Computed properties of WPtS2Se2 (P2/m)

This crystal was derived from SnPtS2Se2 (P2/m; itself made from PtSe2 by substitution) by replacing Sn by Hf, then replacing Hf by W.

Method
We optimised the atoms and lattice with plane-wave rVV10 in the DFT code, keeping the symmetry.

Computing times, on virtual CPUs of a shared Intel Xeon (Granite Rapids) server
Method | k-points | One run
rVV10 | 6×10×6 | 2.6 min on 1 CPU
r2SCAN | 6×10×6 | 1.9 min on 1 CPU
HSEsol | 3×5×3 | 3.3 min on 1 CPU
One run is the wall time to compute the 6-atom cell from scratch, at fixed geometry with those k-points, plus any analysis of its bands, orbitals and charges, which differs between methods.

A machine-learned potential finds that this structure, once disturbed, distorts and gains at least 90 meV per atom. The density of states is a broadened average over interpolated bands, and can be 20% or more from the value at the Fermi level itself. The formation energy's elemental references include the S8 molecule. The geometry comes from the rVV10 functional, which tends to make lattice constants too large, by up to about 3%.

Structure
The crystal is monoclinic (P2/m). Its primitive cell in fractional coordinates:
a, b, c = 5.61, 3.499, 6.521 Å; α, β, γ = 90°, 90.16°, 90°
S 0.2295 0 0.6769
S 0.7705 0 0.3231
Se 0.2649 0.5 0.1796
Se 0.7351 0.5 0.8204
W 0 0.5 0.5
Pt 0 0 0

Properties
Property | rVV10
Formation energy (eV/atom) | −0.298
Volume per atom (Å³) | 21.33
Density of states at E_F (states/eV per atom) | 0.56

It has no band gap in rVV10.